Relaxed structures: Sr2SiO4

In Sr2SiO4, one Si atom in 4 was replaced by Ru or Ag. All runs used one cell of 28 atoms, in which the atoms and the lattice relaxed.

Sr2SiO4 (P21/c), relaxed in B3LYP:
{"group": "P2_1/c", "cell": {"a": 5.762, "b": 7.147, "c": 11.099, "beta": 117.71}, "sites": [["O", "4e", 0.1565, 0.6771, 0.6393], ["O", "4e", 0.2564, 0.6805, 0.4325], ["O", "4e", 0.2841, 0.0016, 0.5659], ["O", "4e", 0.347, 0.2394, 0.818], ["Si", "4e", 0.3416, 0.7207, 0.082], ["Sr", "4e", 0.0259, 0.5027, 0.8005], ["Sr", "4e", 0.3098, 0.162, 0.0745]]}

Ru substituting for Si in Sr2SiO4 (P21/c), 1 in 4, relaxed in r2SCAN:
28
Lattice="5.7176 0.0594 -0.0224 0.0742 7.0894 0.0191 0.4971 0.0333 9.8805" pbc="T T T"
O 4.087 5.884 0.62
O 1.496 3.602 0.693
Si 1.585 1.997 0.851
Sr 1.571 5.962 0.852
O 0.169 1.326 1.339
O 2.76 1.646 1.935
Sr 4.481 3.643 1.895
Sr 4.412 0.058 2.847
O 5.926 5.188 3.195
O 2.804 5.303 3.378
O 4.809 2.525 4.096
Sr 1.826 2.461 4.234
Si 1.422 5.642 4.189
O 1.047 0.139 4.538
O 4.043 6.915 5.401
Ru 4.896 1.387 5.57
Sr 4.456 4.578 5.628
O 1.416 4.758 5.582
O 3.307 2.361 6.298
O 6.055 1.864 6.942
Sr 2.118 7.119 6.997
Sr 1.862 3.567 7.958
O 3.63 5.457 8.039
O 0.542 5.845 8.528
Si 4.884 5.19 9.044
Sr 4.93 1.217 9.099
O 5.093 3.601 9.249
O 2.418 1.315 9.285

Ru substituting for Si in Sr2SiO4 (P21/c), 1 in 4, relaxed in PBEsol:
28
Lattice="5.6868 -0.0403 0.0788 -0.0504 7.1471 -0.0301 0.6691 -0.0452 9.7707" pbc="T T T"
O 1.303 3.581 0.697
O 3.892 5.839 0.708
Si 1.561 1.978 0.805
Sr 1.394 5.976 0.767
O 0.215 1.235 1.402
O 2.859 1.655 1.765
Sr 4.501 3.601 1.957
Sr 4.32 -0.003 3.004
O 0.249 5.298 3.087
O 2.891 4.914 3.433
Sr 1.745 2.434 4.07
Si 1.53 5.588 4.082
O 4.792 2.436 4.159
O 1.772 0.05 4.31
Sr 4.429 4.556 5.501
O 1.293 4.81 5.53
O 4.246 6.858 5.485
Ru 4.789 1.43 5.799
O 3.177 2.429 6.107
Sr 2.097 7.055 6.858
O 6.102 1.628 7.02
Sr 1.829 3.535 7.877
O 3.573 5.37 8.024
O 0.559 5.837 8.422
Si 4.853 5.07 9.005
O 2.507 1.246 9.097
O 5.095 3.466 9.171
Sr 5.018 1.032 9.251

Ru substituting for Si in Sr2SiO4 (P21/c), 1 in 4, relaxed in HSE06:
28
Lattice="5.7389 0.0631 -0.0087 0.079 7.0858 0.0204 0.5227 0.0352 9.888" pbc="T T T"
O 4.073 5.874 0.62
O 1.462 3.589 0.687
Si 1.599 1.992 0.859
Sr 1.576 5.938 0.856
O 0.191 1.294 1.33
Sr 4.544 3.646 1.909
O 2.773 1.686 1.958
Sr 4.413 0.068 2.845
O 5.961 5.241 3.186
O 2.814 5.321 3.399
O 4.882 2.533 4.121
Si 1.426 5.656 4.195
Sr 1.863 2.456 4.264
O 1.058 0.149 4.577
O 4.08 6.944 5.417
Ru 4.94 1.399 5.584
Sr 4.483 4.596 5.628
O 1.396 4.749 5.569
O 3.35 2.373 6.294
O 6.088 1.834 6.965
Sr 2.156 7.11 7.018
Sr 1.889 3.551 7.963
O 3.678 5.43 8.033
O 0.562 5.832 8.548
Sr 4.978 1.223 9.123
Si 4.92 5.181 9.059
O 2.485 1.316 9.307
O 5.13 3.596 9.281

Ru substituting for Si in Sr2SiO4 (P21/c), 1 in 4, relaxed in B3LYP:
28
Lattice="5.8142 0.0581 0.0052 0.0731 7.1593 0.0204 0.5536 0.0346 9.967" pbc="T T T"
O 4.089 5.926 0.618
O 1.425 3.598 0.693
Si 1.626 2.003 0.869
Sr 1.582 5.966 0.862
O 0.226 1.275 1.342
Sr 4.647 3.687 1.946
O 2.819 1.737 1.968
Sr 4.46 0.069 2.866
O 0.261 5.293 3.179
O 2.867 5.362 3.462
O 5.008 2.571 4.171
Si 1.457 5.716 4.225
Sr 1.89 2.472 4.293
O 1.137 0.135 4.636
O 4.148 7.034 5.474
O 1.373 4.782 5.584
Ru 5.017 1.427 5.657
Sr 4.546 4.661 5.669
O 3.395 2.419 6.327
O 6.173 1.819 7.068
Sr 2.191 7.175 7.093
Sr 1.916 3.58 8.019
O 3.745 5.461 8.095
O 0.566 5.871 8.625
Si 4.983 5.222 9.138
Sr 5.062 1.239 9.238
O 2.56 1.335 9.392
O 5.188 3.636 9.382

Ag substituting for Si in Sr2SiO4 (P21/c), 1 in 4, spin-polarized, relaxed in r2SCAN:
28
Lattice="5.7763 0.0469 0.074 0.0564 7.1288 0.0852 0.6703 0.1241 9.8951" pbc="T T T"
O 1.319 3.649 0.758
O 4.041 5.933 0.84
Sr 1.503 6.05 0.847
Si 1.606 2.057 0.854
O 0.254 1.281 1.385
O 2.898 1.774 1.819
Sr 4.659 3.684 2.036
Sr 4.388 0.092 2.946
O 0.401 5.346 3.269
O 2.997 4.801 3.615
O 5.091 2.397 4.151
Sr 1.867 2.488 4.213
Si 1.7 5.578 4.248
O 1.972 7.192 4.371
O 4.01 6.757 5.439
Sr 4.681 4.445 5.694
O 1.392 4.939 5.725
Ag 4.946 1.231 5.948
O 3.214 2.45 6.331
Sr 2.11 0.141 7.019
O 0.501 2.111 6.973
Sr 1.885 3.784 8.047
O 3.649 5.694 8.318
O 6.319 6.157 8.695
Si 4.964 5.397 9.234
Sr 5.105 1.403 9.289
O 2.577 1.516 9.273
O 5.217 3.804 9.35

Ag substituting for Si in Sr2SiO4 (P21/c), 1 in 4, spin-polarized, relaxed in PBEsol:
28
Lattice="5.7456 0.0015 0.0848 0.0014 7.1048 0.0126 0.6857 0.018 9.86" pbc="T T T"
O 1.317 3.596 0.714
Si 1.607 2 0.831
O 3.955 5.866 0.755
Sr 1.459 5.983 0.8
O 0.253 1.229 1.386
O 2.895 1.718 1.82
Sr 4.602 3.635 1.988
Sr 4.379 0.051 2.981
O 0.323 5.291 3.151
O 2.952 4.853 3.524
O 5.035 2.413 4.114
Sr 1.819 2.458 4.115
Si 1.602 5.563 4.162
O 1.779 0.076 4.328
O 4.064 6.773 5.404
Sr 4.558 4.485 5.584
O 1.321 4.832 5.62
Ag 4.886 1.361 5.917
O 3.14 2.453 6.215
Sr 2.134 7.093 6.985
O 0.511 1.81 7.135
Sr 1.877 3.617 8
O 3.671 5.462 8.139
O 0.595 5.894 8.556
Si 4.941 5.169 9.136
O 2.611 1.325 9.224
Sr 5.103 1.159 9.332
O 5.177 3.571 9.318

Ag substituting for Si in Sr2SiO4 (P21/c), 1 in 4, spin-polarized, relaxed in HSE06 (doubtful):
28
Lattice="5.7858 0.0498 0.0764 0.06 7.1424 0.0959 0.6752 0.1392 9.9136" pbc="T T T"
O 1.301 3.656 0.758
Sr 1.498 6.056 0.834
Si 1.609 2.07 0.854
O 4.034 5.937 0.875
O 0.261 1.281 1.372
O 2.9 1.803 1.827
Sr 4.674 3.702 2.043
Sr 4.405 0.099 2.942
O 0.446 5.41 3.273
O 3.01 4.756 3.662
O 5.138 2.396 4.162
Sr 1.887 2.477 4.227
Si 1.739 5.589 4.27
O 2.092 7.192 4.394
O 4.003 6.725 5.465
Sr 4.715 4.427 5.689
O 1.377 4.982 5.744
Ag 4.955 1.214 5.961
O 3.229 2.472 6.344
Sr 2.106 0.153 7.045
O 6.272 2.184 7.034
Sr 1.857 3.804 8.06
O 3.608 5.724 8.398
O 6.284 6.221 8.723
Sr 5.111 1.458 9.301
O 2.6 1.558 9.291
Si 4.949 5.441 9.277
O 5.231 3.853 9.377
